BeCrN2 (P63/mmc)

This crystal was built from BeMnN2 (P63/mmc; itself made from MgMoN2 by substitution) by replacing Mn by Cr.

PBEsol: plane-wave DFT (Quantum ESPRESSO), gave the structure
MACE-MPA-0: machine-learned potential, relaxed for itself

Computing times, on virtual CPUs of a shared Intel Xeon server
Method | k-points | One run
PBEsol (Quantum ESPRESSO) | 18×18×4 | 82 s on 2 CPUs
MACE-MPA-0 | n/a | under 1 s on 1 CPU
One run is the wall time to compute the 8-atom cell from scratch, at fixed geometry with those k-points, plus any analysis of its bands, orbitals and charges, which differs between methods.

A machine-learned potential finds that this structure, once disturbed, distorts and gains at least 82 meV per atom. The properties listed below are for a state with no moment on Cr.

The crystal is hexagonal, P63/mmc (No. 194), with a = 2.625 Å, c = 9.394 Å. Its sites are Be 2a (0, 0, 0); N 4f (1/3, 2/3, 0.120); Cr 2d (2/3, 1/3, 1/4). Be has 6 N at 1.89 Å; Cr has 6 N at 1.95 Å.

Band gap (eV): PBEsol gives 0.50
Formation energy (eV/atom): PBEsol gives −0.802, MACE-MPA-0 gives −0.481
Volume per atom (Å³): PBEsol gives 7.01, MACE-MPA-0 gives 7.28
Bulk modulus (GPa): MACE-MPA-0 gives 278
Harmonic-mean hole mass (m_e): PBEsol gives 0.88

In PBEsol the gap is indirect; the valence edge is mainly Cr d and N p; the conduction edge is mainly Cr d.

At 0 K, MACE-MPA-0 finds no imaginary vibration at the zone centre.